Relaxed structures: In5Ga3P4As4

In In5Ga3P4As4, one In atom in 15 (site 3 of 5) was replaced by Al or Sn. All runs used one cell of 48 atoms, in which the atoms and the lattice relaxed.

In5Ga3P4As4 (P3m1), relaxed in PBEsol (VASP):
{"group": "P3m1", "cell": {"a": 4.106, "c": 27.067}, "sites": [["As", "1b", "1/3", "2/3", 0.4726], ["As", "1b", "1/3", "2/3", 0.7263], ["As", "1c", "2/3", "1/3", 0.5919], ["As", "1c", "2/3", "1/3", 0.8464], ["Ga", "1b", "1/3", "2/3", 0.8756], ["Ga", "1c", "2/3", "1/3", 0.5013], ["Ga", "1c", "2/3", "1/3", 0.7552], ["In", "1b", "1/3", "2/3", 0.122], ["In", "1b", "1/3", "2/3", 0.375], ["In", "1b", "1/3", "2/3", 0.629], ["In", "1c", "2/3", "1/3", 0.2484], ["In", "1c", "2/3", "1/3", 0.9955], ["P", "1b", "1/3", "2/3", 0.2159], ["P", "1b", "1/3", "2/3", 0.9629], ["P", "1c", "2/3", "1/3", 0.0894], ["P", "1c", "2/3", "1/3", 0.3424]]}

Al substituting for In (site 3 of 5) in In5Ga3P4As4 (P3m1), 1 in 15, relaxed in PBEsol (VASP):
{"group": "P31m", "cell": {"a": 7.088, "c": 26.981}, "sites": [["Al", "1a", 0, 0, 0.6258], ["As", "1a", 0, 0, 0.2738], ["As", "1a", 0, 0, 0.533], ["As", "2b", "1/3", "2/3", 0.2748], ["As", "2b", "1/3", "2/3", 0.5278], ["As", "3c", 0, 0.6666, 0.1539], ["As", "3c", 0, 0.6687, 0.4096], ["Ga", "1a", 0, 0, 0.1244], ["Ga", "2b", "1/3", "2/3", 0.1245], ["Ga", "3c", 0, 0.666, 0.2453], ["Ga", "3c", 0, 0.6701, 0.5004], ["In", "1a", 0, 0, 0.3711], ["In", "1a", 0, 0, 0.8782], ["In", "2b", "1/3", "2/3", 0.3726], ["In", "2b", "1/3", "2/3", 0.6251], ["In", "2b", "1/3", "2/3", 0.8762], ["In", "3c", 0, 0.6661, 0.0039], ["In", "3c", 0, 0.6701, 0.7497], ["P", "1a", 0, 0, 0.0367], ["P", "1a", 0, 0, 0.7843], ["P", "2b", "1/3", "2/3", 0.037], ["P", "2b", "1/3", "2/3", 0.7818], ["P", "3c", 0, 0.6652, 0.9097], ["P", "3c", 0, 0.6836, 0.6553]]}

Sn substituting for In (site 3 of 5) in In5Ga3P4As4 (P3m1), 1 in 15, relaxed in PBEsol (VASP):
{"group": "P31m", "cell": {"a": 7.147, "c": 26.979}, "sites": [["As", "1a", 0, 0, 0.2728], ["As", "1a", 0, 0, 0.5256], ["As", "2b", "1/3", "2/3", 0.2731], ["As", "2b", "1/3", "2/3", 0.5263], ["As", "3c", 0, 0.6666, 0.1533], ["As", "3c", 0, 0.6674, 0.4076], ["Ga", "1a", 0, 0, 0.1255], ["Ga", "2b", "1/3", "2/3", 0.1255], ["Ga", "3c", 0, 0.6641, 0.4982], ["Ga", "3c", 0, 0.6664, 0.2448], ["In", "1a", 0, 0, 0.3701], ["In", "1a", 0, 0, 0.8794], ["In", "2b", "1/3", "2/3", 0.3706], ["In", "2b", "1/3", "2/3", 0.6234], ["In", "2b", "1/3", "2/3", 0.879], ["In", "3c", 0, 0.6666, 0.0057], ["In", "3c", 0, 0.6671, 0.7527], ["P", "1a", 0, 0, 0.0373], ["P", "1a", 0, 0, 0.7844], ["P", "2b", "1/3", "2/3", 0.0374], ["P", "2b", "1/3", "2/3", 0.784], ["P", "3c", 0, 0.6646, 0.6576], ["P", "3c", 0, 0.6664, 0.9108], ["Sn", "1a", 0, 0, 0.6247]]}
